Relaxed structures: Au8Ge

In Au8Ge, every Au atom was replaced by Ag, Cd or Hg. Each began in the structure of Au8Ge, and the atoms and the lattice relaxed within its symmetry.

Au8Ge (I4/mmm), relaxed in PBEsol (our DFT code):
{"group": "I4/mmm", "cell": {"a": 8.823, "c": 3.958}, "sites": [["Au", "8h", 0.1654, 0.1654, 0.5], ["Au", "8i", 0, 0.3335, 0], ["Ge", "2a", 0, 0, 0]]}

Au8Ge (I4/mmm), relaxed in vdW-DF3-opt1 (Quantum ESPRESSO):
{"group": "I4/mmm", "cell": {"a": 8.903, "c": 3.961}, "sites": [["Au", "8h", 0.1657, 0.1657, 0.5], ["Au", "8i", 0, 0.3338, 0], ["Ge", "2a", 0, 0, 0]]}

Au8Ge (I4/mmm), relaxed in r2SCAN+rVV10+SOC (our DFT code):
{"group": "I4/mmm", "cell": {"a": 8.824, "c": 3.968}, "sites": [["Au", "8h", 0.1654, 0.1654, 0.5], ["Au", "8i", 0, 0.3336, 0], ["Ge", "2a", 0, 0, 0]]}

Au8Ge (I4/mmm), relaxed in HSE06 (our DFT code):
{"group": "I4/mmm", "cell": {"a": 8.909, "c": 4.002}, "sites": [["Au", "8h", 0.1653, 0.1653, 0.5], ["Au", "8i", 0, 0.3335, 0], ["Ge", "2a", 0, 0, 0]]}

Ag8Ge (I4/mmm), relaxed in PBEsol (our DFT code):
{"group": "I4/mmm", "cell": {"a": 8.682, "c": 3.987}, "sites": [["Ag", "8h", 0.1661, 0.1661, 0.5], ["Ag", "8i", 0, 0.3337, 0], ["Ge", "2a", 0, 0, 0]]}

Ag8Ge (I4/mmm), relaxed in r2SCAN+rVV10+SOC (our DFT code):
{"group": "I4/mmm", "cell": {"a": 8.707, "c": 4.024}, "sites": [["Ag", "8h", 0.1662, 0.1662, 0.5], ["Ag", "8i", 0, 0.3338, 0], ["Ge", "2a", 0, 0, 0]]}

Ag8Ge (I4/mmm), relaxed in HSE06 (our DFT code):
{"group": "I4/mmm", "cell": {"a": 8.866, "c": 4.047}, "sites": [["Ag", "8h", 0.1658, 0.1658, 0.5], ["Ag", "8i", 0, 0.3338, 0], ["Ge", "2a", 0, 0, 0]]}

Cd8Ge (I4/mmm), relaxed in PBEsol (our DFT code):
{"group": "I4/mmm", "cell": {"a": 9.213, "c": 4.407}, "sites": [["Cd", "8h", 0.1665, 0.1665, 0.5], ["Cd", "8i", 0, 0.3329, 0], ["Ge", "2a", 0, 0, 0]]}

Cd8Ge (I4/mmm), relaxed in r2SCAN+rVV10+SOC (our DFT code):
{"group": "I4/mmm", "cell": {"a": 9.25, "c": 4.409}, "sites": [["Cd", "8h", 0.1667, 0.1667, 0.5], ["Cd", "8i", 0, 0.3329, 0], ["Ge", "2a", 0, 0, 0]]}

Cd8Ge (I4/mmm), relaxed in HSE06 (our DFT code):
{"group": "I4/mmm", "cell": {"a": 9.387, "c": 4.495}, "sites": [["Cd", "8h", 0.1662, 0.1662, 0.5], ["Cd", "8i", 0, 0.3323, 0], ["Ge", "2a", 0, 0, 0]]}

Hg8Ge (I4/mmm), unstable to distortion according to a learned potential, relaxed in PBEsol (our DFT code):
{"group": "I4/mmm", "cell": {"a": 11.174, "c": 3.288}, "sites": [["Ge", "2a", 0, 0, 0], ["Hg", "8h", 0.1624, 0.1624, 0.5], ["Hg", "8i", 0, 0.333, 0]]}

Hg8Ge (I4/mmm), unstable to distortion according to a learned potential, relaxed in vdW-DF3-opt1 (Quantum ESPRESSO):
{"group": "I4/mmm", "cell": {"a": 11.303, "c": 3.338}, "sites": [["Ge", "2a", 0, 0, 0], ["Hg", "8h", 0.1624, 0.1624, 0.5], ["Hg", "8i", 0, 0.333, 0]]}

Hg8Ge (I4/mmm), unstable to distortion according to a learned potential, relaxed in r2SCAN+rVV10+SOC (our DFT code):
{"group": "I4/mmm", "cell": {"a": 11.207, "c": 3.289}, "sites": [["Ge", "2a", 0, 0, 0], ["Hg", "8h", 0.1628, 0.1628, 0.5], ["Hg", "8i", 0, 0.3334, 0]]}

Hg8Ge (I4/mmm), unstable to distortion according to a learned potential, relaxed in HSE06 (our DFT code):
{"group": "I4/mmm", "cell": {"a": 11.489, "c": 3.358}, "sites": [["Ge", "2a", 0, 0, 0], ["Hg", "8h", 0.1611, 0.1611, 0.5], ["Hg", "8i", 0, 0.3328, 0]]}

Hg8Ge (I4/mmm), held on the lattice of Au8Ge, relaxed in r2SCAN (our DFT code):
{"group": "I4/mmm", "cell": {"a": 8.932, "c": 3.977}, "sites": [["Ge", "2a", 0, 0, 0], ["Hg", "8h", 0.1647, 0.1647, 0.5], ["Hg", "8i", 0, 0.3321, 0]]}

Hg8Ge (I4/mmm), held on the lattice of Au8Ge, relaxed in PBEsol (our DFT code):
{"group": "I4/mmm", "cell": {"a": 8.823, "c": 3.958}, "sites": [["Ge", "2a", 0, 0, 0], ["Hg", "8h", 0.1649, 0.1649, 0.5], ["Hg", "8i", 0, 0.3321, 0]]}

Hg8Ge (I4/mmm), held on the lattice of Au8Ge, relaxed in r2SCAN+rVV10+SOC (our DFT code):
{"group": "I4/mmm", "cell": {"a": 8.824, "c": 3.968}, "sites": [["Ge", "2a", 0, 0, 0], ["Hg", "8h", 0.165, 0.165, 0.5], ["Hg", "8i", 0, 0.3321, 0]]}

Hg8Ge (I4/mmm), held on the lattice of Au8Ge, relaxed in HSE06 (our DFT code):
{"group": "I4/mmm", "cell": {"a": 8.909, "c": 4.002}, "sites": [["Ge", "2a", 0, 0, 0], ["Hg", "8h", 0.165, 0.165, 0.5], ["Hg", "8i", 0, 0.3322, 0]]}
